Au6CdZrSe6 (R3)

The starting structure is that of SmCu3Te3 (R-3), with Cu replaced by Au and Sm replaced by equal parts of Cd and Zr and Te replaced by Se in one ordered arrangement.

How was it computed?
Structure relaxed by PBEsol in the program VASP. Also run on that structure: the hybrid HSEsol (VASP). Relaxed separately: the machine-learned potential PET-MAD-S 1.6.

Computing times, on virtual CPUs of a shared server
Method | k-points | One run
PBEsol (VASP) | 4×4×4 | not given
MS2 (GPAW) | 4×4×4 | 6.5 min on 8 CPUs
HSEsol (VASP) | 2×2×2 | not given
PET-MAD-S 1.6 | n/a | under 1 s on 1 CPU
One run is the wall time to compute the 14-atom cell from scratch, at fixed geometry with those k-points, plus any analysis of its bands, orbitals and charges, which differs between methods.

The HSEsol k-mesh misses a band edge, which was reached by a step of 0.19 eV along the PBEsol bands.

Where are the atoms?
data_Au6CdZrSe6
_symmetry_space_group_name_H-M 'R3'
_symmetry_Int_Tables_number 146
_cell_length_a 7.712
_cell_length_b 7.712
_cell_length_c 19.764
_cell_angle_alpha 90
_cell_angle_beta 90
_cell_angle_gamma 120
loop_
_atom_site_label
_atom_site_fract_x
_atom_site_fract_y
_atom_site_fract_z
Se1 0.292 0.3441 0.2356
Se2 0.31 0.0128 0.1069
Zr1 0 0 0.1932
Cd1 0 0 0.7774
Au1 0.2772 0.2165 0.0158
Au2 0.0031 0.2264 0.3182

What does the calculation predict?
Property | PBEsol | HSEsol | PET-MAD-S 1.6
Band gap (eV) | 0.43 | 1.12 | n/a
Formation energy (eV/atom) | −0.245 | n/a | −0.335
Volume per atom (Å³) | 24.24 | n/a | 25.37
Bulk modulus (GPa) | 17 | n/a | 31
Harmonic-mean electron mass (m_e) | 0.202 | n/a | n/a

In PBEsol the gap is indirect; the valence edge is mainly Se p and Au d.

What is known of its stability?
At 0 K, PBEsol finds no imaginary vibration at the zone centre.